Crystal record: MnGaAl2 (I4/mmm)

The starting structure is a calculated one from the Alexandria database (agm002251032).

We optimised the atoms and lattice with plane-wave PBEsol in VASP, keeping the symmetry. For comparison we relaxed it with the hybrid HSE06 (our DFT code).

Computing times, on virtual CPUs of a shared AMD EPYC server
Method | k-points | One run
PBEsol (VASP) | 13×13×13 | not given
r2SCAN (our DFT code) | 13×13×13 | 96 s on 4 CPUs
HSE12s (our DFT code) | 11×11×11 | 33 s on 12 CPUs
HSE06 (our DFT code) | 11×11×11 | 33 s on 12 CPUs
RPA@PBEsol (VASP) | n/a | not given
PBEsol+DMFT (w2dynamics) | 16×16×16 | not given
One run is the wall time to compute the 4-atom cell from scratch, at fixed geometry with those k-points, plus any analysis of its bands, orbitals and charges, which differs between methods. The RPA's time for a cell covers about twenty starts of its program, on the primitive cell and several k-meshes, which count as one run. DMFT's k-points and times are for primitive cells, which can have fewer atoms, and one run covers its bands and all the iterations of its loop.

The formation energy's elemental references include antiferromagnetic fcc Mn. The anisotropy is the energy with the spins across an axis, as a mean over such directions, less that with them along it. Here that axis is the crystal's main axis of symmetry. It is the spin-orbit part alone, with no dipolar or shape energy, for a perfectly ordered crystal at 0 K, from the magnetic force theorem on a finer k-mesh than the one listed (in the first method, 23×23×23). In tests on 17 metals, PBEsol gave the measured sign for 16, but came within a factor of two for only 10. HSE06 tends to make a metal's bands too wide and its moments too large, so a GGA is often nearer to measurement. Bulk MnGaAl2 was computed with parallel spins. At its relaxed geometry under PBEsol, the lower of two antiparallel starts ends about 15 meV per magnetic atom higher, and no other order was tried.

data_MnGaAl2
_symmetry_space_group_name_H-M 'I4/mmm'
_symmetry_Int_Tables_number 139
_cell_length_a 3.739
_cell_length_b 3.739
_cell_length_c 7.868
_cell_angle_alpha 90
_cell_angle_beta 90
_cell_angle_gamma 90
loop_
_atom_site_label
_atom_site_fract_x
_atom_site_fract_y
_atom_site_fract_z
Al1 0 0.5 0.25
Mn1 0 0 0
Ga1 0 0 0.5

Formation energy (eV/atom): PBEsol gives −0.169
Spin moment per atom (μB): PBEsol gives 0.46, HSE06 gives 0.89
Volume per atom (Å³): PBEsol gives 13.75
Magnetocrystalline anisotropy (positive for an easy axis), in meV/atom: PBEsol gives 0.004

It has no band gap in PBEsol, and the states at the Fermi level are mainly Mn d. It has none in HSE12s or HSE06 either. r2SCAN-L in the program VASP has no result, as it failed a test of convergence. Dynamical mean-field theory (PBEsol+DMFT in w2dynamics; U = 6 eV and J = 0.76 eV on Mn d) describes the paramagnet at 600 K. Such results depend on U and J. The paramagnet is a bad metal, in which d electrons of Mn scatter too strongly to form quasiparticles, so it has no mass enhancement. It has unscreened d moments of up to 1.8 μB.

At 0 K, PBEsol finds no imaginary vibration at the zone centre. The RPA's numerical error is about 5 meV per atom in a crystal with a clear gap and 15 in one without (40 in a magnetic metal), or at times three times that, so it doesn't resolve smaller differences. Its formation energies count from magnetic elements whose own energies can be 0.1 to 0.2 eV per atom off. In RPA@PBEsol (VASP), at the PBEsol geometry and so with some strain energy, this crystal's formation energy from the elements is −0.168 eV/atom.